Relaxed structures: IrCoSi2

In IrCoSi2, every Ir atom was replaced by Ni, Pd or Pt. Each began in the structure of IrCoSi2, and the atoms and the lattice relaxed within its symmetry.

IrCoSi2 (P21), relaxed in r2SCAN (VASP):
{"group": "P2_1", "cell": {"a": 4.56, "b": 4.599, "c": 4.592, "beta": 90.02}, "sites": [["Co", "2a", 0.0932, 0.156, 0.1499], ["Ir", "2a", 0.3934, 0.3518, 0.655], ["Si", "2a", 0.0898, 0.6499, 0.3213], ["Si", "2a", 0.3921, 0.8423, 0.8518]]}

NiCoSi2 (P21), relaxed in r2SCAN (VASP):
{"group": "P2_1", "cell": {"a": 4.41, "b": 4.416, "c": 4.42, "beta": 90.25}, "sites": [["Co", "2a", 0.1052, 0.8517, 0.8487], ["Ni", "2a", 0.4008, 0.647, 0.3537], ["Si", "2a", 0.0923, 0.3467, 0.6574], ["Si", "2a", 0.4014, 0.1547, 0.1511]]}

PdCoSi2 (P21), relaxed in r2SCAN (VASP):
{"group": "P2_1", "cell": {"a": 4.599, "b": 4.619, "c": 4.613, "beta": 91.97}, "sites": [["Co", "2a", 0.1536, 0.1564, 0.8991], ["Pd", "2a", 0.3518, 0.8551, 0.4032], ["Si", "2a", 0.1368, 0.3418, 0.3841], ["Si", "2a", 0.3307, 0.6466, 0.9195]]}

PtCoSi2 (P21), relaxed in r2SCAN (VASP):
{"group": "P2_1", "cell": {"a": 4.519, "b": 4.64, "c": 4.778, "beta": 91.29}, "sites": [["Co", "2a", 0.1625, 0.1716, 0.9173], ["Pt", "2a", 0.3352, 0.8363, 0.4201], ["Si", "2a", 0.1448, 0.339, 0.3668], ["Si", "2a", 0.3378, 0.6532, 0.9246]]}

NiCoSi2 (P21), held on the lattice of IrCoSi2, relaxed in r2SCAN (VASP):
{"group": "P2_1", "cell": {"a": 4.56, "b": 4.6, "c": 4.592, "beta": 90.02}, "sites": [["Co", "2a", 0.112, 0.1422, 0.1454], ["Ni", "2a", 0.3948, 0.3592, 0.6399], ["Si", "2a", 0.0903, 0.6557, 0.3398], ["Si", "2a", 0.4025, 0.8428, 0.8477]]}

NiCoSi2 (P21), held on the lattice of IrCoSi2, relaxed in PBEsol (VASP):
{"group": "P2_1", "cell": {"a": 4.562, "b": 4.595, "c": 4.579, "beta": 90.06}, "sites": [["Co", "2a", 0.1113, 0.3565, 0.8535], ["Ni", "2a", 0.3961, 0.142, 0.3588], ["Si", "2a", 0.0899, 0.8443, 0.6599], ["Si", "2a", 0.4025, 0.6573, 0.1525]]}
